Relaxed structures: YSi3

In YSi3, one Y atom in 8 (site 2 of 2) was replaced by V or Cd. All runs used one cell of 32 atoms, in which the atoms and the lattice relaxed.

YSi3 (I4/mmm), relaxed in LDA (our DFT code):
{"group": "I4/mmm", "cell": {"a": 7.104, "c": 10.641}, "sites": [["Si", "8i", 0, 0.3268, 0], ["Si", "16m", 0.1864, 0.1864, 0.3868], ["Y", "4d", 0, 0.5, 0.25], ["Y", "4e", 0, 0, 0.1708]]}

V substituting for Y (site 2 of 2) in YSi3 (I4/mmm), 1 in 8, spin-polarized, relaxed in r2SCAN (our DFT code):
{"group": "P4mm", "cell": {"a": 7.172, "c": 10.806}, "sites": [["Si", "4d", 0.1758, 0.1758, 0.6144], ["Si", "4d", 0.1909, 0.1909, 0.3902], ["Si", "4d", 0.3096, 0.3096, 0.885], ["Si", "4d", 0.3143, 0.3143, 0.1073], ["Si", "4e", 0, 0.3212, 0.9953], ["Si", "4f", 0.1716, 0.5, 0.4979], ["V", "1a", 0, 0, 0.8772], ["Y", "1a", 0, 0, 0.1742], ["Y", "1b", 0.5, 0.5, 0.3269], ["Y", "1b", 0.5, 0.5, 0.6714], ["Y", "2c", 0, 0.5, 0.2468], ["Y", "2c", 0, 0.5, 0.748]]}

V substituting for Y (site 2 of 2) in YSi3 (I4/mmm), 1 in 8, spin-polarized, relaxed in PBEsol (GPAW):
{"group": "P4mm", "cell": {"a": 7.118, "c": 10.592}, "sites": [["Si", "4d", 0.1775, 0.1775, 0.6225], ["Si", "4d", 0.1882, 0.1882, 0.3885], ["Si", "4d", 0.3093, 0.3093, 0.8795], ["Si", "4d", 0.315, 0.315, 0.1099], ["Si", "4e", 0, 0.3153, 0.9931], ["Si", "4f", 0.173, 0.5, 0.4993], ["V", "1a", 0, 0, 0.8666], ["Y", "1a", 0, 0, 0.1712], ["Y", "1b", 0.5, 0.5, 0.3289], ["Y", "1b", 0.5, 0.5, 0.6707], ["Y", "2c", 0, 0.5, 0.2466], ["Y", "2c", 0, 0.5, 0.749]]}

V substituting for Y (site 2 of 2) in YSi3 (I4/mmm), 1 in 8, spin-polarized, relaxed in LDA (our DFT code) (doubtful):
{"group": "P4mm", "cell": {"a": 7.058, "c": 10.518}, "sites": [["Si", "4d", 0.1774, 0.1774, 0.6239], ["Si", "4d", 0.1887, 0.1887, 0.3889], ["Si", "4d", 0.3062, 0.3062, 0.8779], ["Si", "4d", 0.3151, 0.3151, 0.1092], ["Si", "4e", 0, 0.3122, 0.9931], ["Si", "4f", 0.1732, 0.5, 0.4994], ["V", "1a", 0, 0, 0.868], ["Y", "1a", 0, 0, 0.1723], ["Y", "1b", 0.5, 0.5, 0.3286], ["Y", "1b", 0.5, 0.5, 0.6717], ["Y", "2c", 0, 0.5, 0.2464], ["Y", "2c", 0, 0.5, 0.7486]]}

V substituting for Y (site 2 of 2) in YSi3 (I4/mmm), 1 in 8, spin-polarized, relaxed in r2SCAN+D3(BJ) (our DFT code):
{"group": "P4mm", "cell": {"a": 7.121, "c": 10.723}, "sites": [["Si", "4d", 0.1765, 0.1765, 0.6161], ["Si", "4d", 0.1898, 0.1898, 0.3901], ["Si", "4d", 0.3099, 0.3099, 0.884], ["Si", "4d", 0.3143, 0.3143, 0.1077], ["Si", "4e", 0, 0.3201, 0.9947], ["Si", "4f", 0.1722, 0.5, 0.4984], ["V", "1a", 0, 0, 0.8731], ["Y", "1a", 0, 0, 0.1734], ["Y", "1b", 0.5, 0.5, 0.3273], ["Y", "1b", 0.5, 0.5, 0.6712], ["Y", "2c", 0, 0.5, 0.247], ["Y", "2c", 0, 0.5, 0.7483]]}

V substituting for Y (site 2 of 2) in YSi3 (I4/mmm), 1 in 8, spin-polarized, relaxed in HSE06 (our DFT code):
{"group": "P4mm", "cell": {"a": 7.161, "c": 10.769}, "sites": [["Si", "4d", 0.1753, 0.1753, 0.6145], ["Si", "4d", 0.1892, 0.1892, 0.3897], ["Si", "4d", 0.3138, 0.3138, 0.1082], ["Si", "4d", 0.315, 0.315, 0.8855], ["Si", "4e", 0, 0.3252, 0.9965], ["Si", "4f", 0.1714, 0.5, 0.4971], ["V", "1a", 0, 0, 0.8748], ["Y", "1a", 0, 0, 0.1736], ["Y", "1b", 0.5, 0.5, 0.3266], ["Y", "1b", 0.5, 0.5, 0.668], ["Y", "2c", 0, 0.5, 0.2474], ["Y", "2c", 0, 0.5, 0.7482]]}

Cd substituting for Y (site 2 of 2) in YSi3 (I4/mmm), 1 in 8, relaxed in r2SCAN (our DFT code):
{"group": "P4mm", "cell": {"a": 7.217, "c": 10.883}, "sites": [["Cd", "1a", 0, 0, 0.8565], ["Si", "4d", 0.1747, 0.1747, 0.6098], ["Si", "4d", 0.1908, 0.1908, 0.3883], ["Si", "4d", 0.3089, 0.3089, 0.1095], ["Si", "4d", 0.3203, 0.3203, 0.8904], ["Si", "4e", 0, 0.3323, 0.0003], ["Si", "4f", 0.1717, 0.5, 0.4969], ["Y", "1a", 0, 0, 0.1728], ["Y", "1b", 0.5, 0.5, 0.3245], ["Y", "1b", 0.5, 0.5, 0.6682], ["Y", "2c", 0, 0.5, 0.2492], ["Y", "2c", 0, 0.5, 0.7494]]}

Cd substituting for Y (site 2 of 2) in YSi3 (I4/mmm), 1 in 8, relaxed in PBEsol (GPAW):
{"group": "P4mm", "cell": {"a": 7.158, "c": 10.735}, "sites": [["Cd", "1a", 0, 0, 0.8531], ["Si", "4d", 0.1759, 0.1759, 0.6135], ["Si", "4d", 0.1881, 0.1881, 0.3856], ["Si", "4d", 0.3115, 0.3115, 0.1126], ["Si", "4d", 0.3193, 0.3193, 0.8874], ["Si", "4e", 0, 0.3296, 0.9997], ["Si", "4f", 0.1736, 0.5, 0.4973], ["Y", "1a", 0, 0, 0.1698], ["Y", "1b", 0.5, 0.5, 0.3271], ["Y", "1b", 0.5, 0.5, 0.668], ["Y", "2c", 0, 0.5, 0.2494], ["Y", "2c", 0, 0.5, 0.7494]]}

Cd substituting for Y (site 2 of 2) in YSi3 (I4/mmm), 1 in 8, relaxed in LDA (our DFT code):
{"group": "P4mm", "cell": {"a": 7.108, "c": 10.649}, "sites": [["Cd", "1a", 0, 0, 0.8542], ["Si", "4d", 0.1757, 0.1757, 0.6135], ["Si", "4d", 0.1886, 0.1886, 0.3855], ["Si", "4d", 0.3109, 0.3109, 0.1127], ["Si", "4d", 0.3193, 0.3193, 0.8874], ["Si", "4e", 0, 0.3297, 0.9996], ["Si", "4f", 0.1737, 0.5, 0.4972], ["Y", "1a", 0, 0, 0.1701], ["Y", "1b", 0.5, 0.5, 0.3267], ["Y", "1b", 0.5, 0.5, 0.6681], ["Y", "2c", 0, 0.5, 0.2493], ["Y", "2c", 0, 0.5, 0.7493]]}

Cd substituting for Y (site 2 of 2) in YSi3 (I4/mmm), 1 in 8, relaxed in r2SCAN+D3(BJ) (our DFT code):
{"group": "P4mm", "cell": {"a": 7.161, "c": 10.823}, "sites": [["Cd", "1a", 0, 0, 0.8542], ["Si", "4d", 0.1754, 0.1754, 0.6107], ["Si", "4d", 0.1899, 0.1899, 0.3881], ["Si", "4d", 0.31, 0.31, 0.1098], ["Si", "4d", 0.3195, 0.3195, 0.8898], ["Si", "4e", 0, 0.3313, 0.9999], ["Si", "4f", 0.1723, 0.5, 0.4972], ["Y", "1a", 0, 0, 0.1718], ["Y", "1b", 0.5, 0.5, 0.3253], ["Y", "1b", 0.5, 0.5, 0.6688], ["Y", "2c", 0, 0.5, 0.2492], ["Y", "2c", 0, 0.5, 0.7495]]}

Cd substituting for Y (site 2 of 2) in YSi3 (I4/mmm), 1 in 8, relaxed in HSE06 (our DFT code):
{"group": "P4mm", "cell": {"a": 7.195, "c": 10.851}, "sites": [["Cd", "1a", 0, 0, 0.8546], ["Si", "4d", 0.1747, 0.1747, 0.6105], ["Si", "4d", 0.1893, 0.1893, 0.3882], ["Si", "4d", 0.3107, 0.3107, 0.1098], ["Si", "4d", 0.3197, 0.3197, 0.8899], ["Si", "4e", 0, 0.3322, 0.0004], ["Si", "4f", 0.1716, 0.5, 0.4968], ["Y", "1a", 0, 0, 0.1723], ["Y", "1b", 0.5, 0.5, 0.3253], ["Y", "1b", 0.5, 0.5, 0.6685], ["Y", "2c", 0, 0.5, 0.2492], ["Y", "2c", 0, 0.5, 0.7494]]}
